Relaxed structures: Fe2CoNi

A uniaxial stress strained Fe2CoNi along [010]. Positive strain is tensile. Indices refer to the conventional cell of the ordered crystal (Pmmm). On the tetragonal axes of the simpler crystal in which Co and Ni aren't told apart, [010] is of the type <001>. The atoms and the rest of the lattice relaxed, so that the only stress is the imposed one.

Fe2CoNi (Pmmm), spin-polarized, relaxed in PBEsol (GPAW):
{"group": "Pmmm", "cell": {"a": 2.486, "b": 3.496, "c": 5.008}, "sites": [["Co", "1h", 0.5, 0.5, 0.5], ["Fe", "2q", 0, 0, 0.251], ["Ni", "1f", 0.5, 0.5, 0]]}

Fe2CoNi (Pmmm), -1% uniaxial strain along [010], spin-polarized, relaxed in PBEsol (GPAW):
{"group": "Pmmm", "cell": {"a": 2.502, "b": 3.463, "c": 5.031}, "sites": [["Co", "1h", 0.5, 0.5, 0.5], ["Fe", "2q", 0, 0, 0.2511], ["Ni", "1f", 0.5, 0.5, 0]]}

Fe2CoNi (Pmmm), -1% uniaxial strain along [010], spin-polarized, relaxed in LDA (VASP) (doubtful):
{"group": "Pmmm", "cell": {"a": 2.426, "b": 3.398, "c": 4.856}, "sites": [["Co", "1h", 0.5, 0.5, 0.5], ["Fe", "2q", 0, 0, 0.256], ["Ni", "1f", 0.5, 0.5, 0]]}

Fe2CoNi (Pmmm), -0.5% uniaxial strain along [010], spin-polarized, relaxed in PBEsol (GPAW):
{"group": "Pmmm", "cell": {"a": 2.494, "b": 3.48, "c": 5.019}, "sites": [["Co", "1h", 0.5, 0.5, 0.5], ["Fe", "2q", 0, 0, 0.251], ["Ni", "1f", 0.5, 0.5, 0]]}

Fe2CoNi (Pmmm), -0.5% uniaxial strain along [010], spin-polarized, relaxed in LDA (VASP) (doubtful):
{"group": "Pmmm", "cell": {"a": 2.421, "b": 3.415, "c": 4.846}, "sites": [["Co", "1h", 0.5, 0.5, 0.5], ["Fe", "2q", 0, 0, 0.2559], ["Ni", "1f", 0.5, 0.5, 0]]}

Fe2CoNi (Pmmm), +0.5% uniaxial strain along [010], spin-polarized, relaxed in PBEsol (GPAW):
{"group": "Pmmm", "cell": {"a": 2.479, "b": 3.515, "c": 4.996}, "sites": [["Co", "1h", 0.5, 0.5, 0.5], ["Fe", "2q", 0, 0, 0.2509], ["Ni", "1f", 0.5, 0.5, 0]]}

Fe2CoNi (Pmmm), +0.5% uniaxial strain along [010], spin-polarized, relaxed in LDA (VASP) (doubtful):
{"group": "Pmmm", "cell": {"a": 2.411, "b": 3.45, "c": 4.827}, "sites": [["Co", "1h", 0.5, 0.5, 0.5], ["Fe", "2q", 0, 0, 0.2557], ["Ni", "1f", 0.5, 0.5, 0]]}

Fe2CoNi (Pmmm), +1% uniaxial strain along [010], other dimensions held, spin-polarized, relaxed in PBEsol (GPAW):
{"group": "Pmmm", "cell": {"a": 2.486, "b": 3.533, "c": 5.006}, "sites": [["Co", "1h", 0.5, 0.5, 0.5], ["Fe", "2q", 0, 0, 0.2509], ["Ni", "1f", 0.5, 0.5, 0]]}

Fe2CoNi (Pmmm), +1% uniaxial strain along [010], other dimensions held, spin-polarized, relaxed in LDA (VASP) (doubtful):
{"group": "Pmmm", "cell": {"a": 2.416, "b": 3.467, "c": 4.837}, "sites": [["Co", "1h", 0.5, 0.5, 0.5], ["Fe", "2q", 0, 0, 0.2557], ["Ni", "1f", 0.5, 0.5, 0]]}
